Relaxed structures: TiCoPtAl

One point defect at a time was put into TiCoPtAl: Ti vacancy; Pt-on-Co antisite. The perfect cell has 32 atoms. Its lattice was held, and the atoms relaxed.

TiCoPtAl (R3m), spin-polarized, relaxed in r2SCAN:
{"group": "R3m", "cell": {"a": 4.29, "c": 10.498}, "sites": [["Al", "3a", 0, 0, 0.4999], ["Co", "3a", 0, 0, 0.2506], ["Pt", "3a", 0, 0, 0.7496], ["Ti", "3a", 0, 0, 0.9999]]}

TiCoPtAl (R3m), spin-polarized, relaxed in r2SCAN+rVV10:
{"group": "R3m", "cell": {"a": 4.278, "c": 10.469}, "sites": [["Al", "3a", 0, 0, 0.4999], ["Co", "3a", 0, 0, 0.2506], ["Pt", "3a", 0, 0, 0.7496], ["Ti", "3a", 0, 0, 0.9999]]}

TiCoPtAl (R3m), spin-polarized, relaxed in HSE06:
{"group": "R3m", "cell": {"a": 4.296, "c": 10.515}, "sites": [["Al", "3a", 0, 0, 0.4999], ["Co", "3a", 0, 0, 0.2504], ["Pt", "3a", 0, 0, 0.7498], ["Ti", "3a", 0, 0, 0.9999]]}

TiCoPtAl (R3m), spin-polarized, relaxed in HISS:
{"group": "R3m", "cell": {"a": 4.287, "c": 10.494}, "sites": [["Al", "3a", 0, 0, 0.4999], ["Co", "3a", 0, 0, 0.2503], ["Pt", "3a", 0, 0, 0.7499], ["Ti", "3a", 0, 0, 0.9999]]}

A neutral Ti vacancy in TiCoPtAl (R3m), 32-atom cell, spin-polarized, relaxed in r2SCAN:
{"group": "R3m", "cell": {"a": 8.58, "c": 20.996}, "sites": [["Al", "3a", 0, 0, 0.25], ["Al", "3a", 0, 0, 0.7502], ["Al", "9b", 0.0041, 0.502, 0.749], ["Al", "9b", 0.169, 0.338, 0.5847], ["Co", "3a", 0, 0, 0.3761], ["Co", "3a", 0, 0, 0.8773], ["Co", "9b", 0.1685, 0.337, 0.2076], ["Co", "9b", 0.1687, 0.3373, 0.7077], ["Pt", "3a", 0, 0, 0.1269], ["Pt", "3a", 0, 0, 0.6254], ["Pt", "9b", 0.0002, 0.5001, 0.1247], ["Pt", "9b", 0.1701, 0.3401, 0.9575], ["Ti", "3a", 0, 0, 0.5002], ["Ti", "9b", 0.001, 0.5005, 0.4999], ["Ti", "9b", 0.1668, 0.3335, 0.3335]]}

A neutral Ti vacancy in TiCoPtAl (R3m), 32-atom cell, spin-polarized, relaxed in r2SCAN+rVV10:
{"group": "R3m", "cell": {"a": 8.557, "c": 20.938}, "sites": [["Al", "3a", 0, 0, 0.25], ["Al", "3a", 0, 0, 0.7502], ["Al", "9b", 0.0043, 0.5021, 0.749], ["Al", "9b", 0.169, 0.338, 0.5847], ["Co", "3a", 0, 0, 0.3761], ["Co", "3a", 0, 0, 0.8775], ["Co", "9b", 0.1685, 0.337, 0.2076], ["Co", "9b", 0.1688, 0.3376, 0.7077], ["Pt", "3a", 0, 0, 0.1266], ["Pt", "3a", 0, 0, 0.6254], ["Pt", "9b", 0.0002, 0.5001, 0.1247], ["Pt", "9b", 0.1698, 0.3396, 0.9576], ["Ti", "3a", 0, 0, 0.5002], ["Ti", "9b", 0.001, 0.5005, 0.4999], ["Ti", "9b", 0.1668, 0.3336, 0.3335]]}

A neutral Pt-on-Co antisite in TiCoPtAl (R3m), 32-atom cell, spin-polarized, relaxed in r2SCAN:
{"group": "R3m", "cell": {"a": 8.58, "c": 20.996}, "sites": [["Al", "3a", 0, 0, 0.2505], ["Al", "3a", 0, 0, 0.7482], ["Al", "9b", 0.0033, 0.5017, 0.2505], ["Al", "9b", 0.167, 0.3339, 0.0834], ["Co", "3a", 0, 0, 0.375], ["Co", "9b", 0.0005, 0.5003, 0.8748], ["Co", "9b", 0.1668, 0.3337, 0.7081], ["Pt", "3a", 0, 0, 0.1252], ["Pt", "3a", 0, 0, 0.625], ["Pt", "3a", 0, 0, 0.873], ["Pt", "9b", 0.0037, 0.5018, 0.1246], ["Pt", "9b", 0.1682, 0.3363, 0.9595], ["Ti", "3a", 0, 0, 0.0014], ["Ti", "3a", 0, 0, 0.4999], ["Ti", "9b", 0.0008, 0.5004, 0.0002], ["Ti", "9b", 0.1691, 0.3382, 0.8329]]}

A neutral Pt-on-Co antisite in TiCoPtAl (R3m), 32-atom cell, spin-polarized, relaxed in PBEsol:
{"group": "R3m", "cell": {"a": 8.513, "c": 20.822}, "sites": [["Al", "3a", 0, 0, 0.2508], ["Al", "3a", 0, 0, 0.7479], ["Al", "9b", 0.0045, 0.5022, 0.2507], ["Al", "9b", 0.1675, 0.3349, 0.0832], ["Co", "3a", 0, 0, 0.375], ["Co", "9b", 0.0004, 0.5002, 0.8747], ["Co", "9b", 0.167, 0.334, 0.7079], ["Pt", "3a", 0, 0, 0.1251], ["Pt", "3a", 0, 0, 0.625], ["Pt", "3a", 0, 0, 0.8734], ["Pt", "9b", 0.0029, 0.5015, 0.1249], ["Pt", "9b", 0.1678, 0.3356, 0.9594], ["Ti", "3a", 0, 0, 0.002], ["Ti", "3a", 0, 0, 0.4995], ["Ti", "9b", 0.0016, 0.5008, 0.0003], ["Ti", "9b", 0.1699, 0.3398, 0.8327]]}

A neutral Pt-on-Co antisite in TiCoPtAl (R3m), 32-atom cell, spin-polarized, relaxed in r2SCAN+rVV10:
{"group": "R3m", "cell": {"a": 8.557, "c": 20.938}, "sites": [["Al", "3a", 0, 0, 0.2505], ["Al", "3a", 0, 0, 0.7481], ["Al", "9b", 0.0033, 0.5016, 0.2505], ["Al", "9b", 0.167, 0.3339, 0.0834], ["Co", "3a", 0, 0, 0.375], ["Co", "9b", 0.0004, 0.5002, 0.8748], ["Co", "9b", 0.1668, 0.3336, 0.7081], ["Pt", "3a", 0, 0, 0.1251], ["Pt", "3a", 0, 0, 0.625], ["Pt", "3a", 0, 0, 0.8727], ["Pt", "9b", 0.0036, 0.5018, 0.1246], ["Pt", "9b", 0.1681, 0.3362, 0.9595], ["Ti", "3a", 0, 0, 0.0013], ["Ti", "3a", 0, 0, 0.4999], ["Ti", "9b", 0.0008, 0.5004, 0.0002], ["Ti", "9b", 0.1692, 0.3384, 0.8329]]}
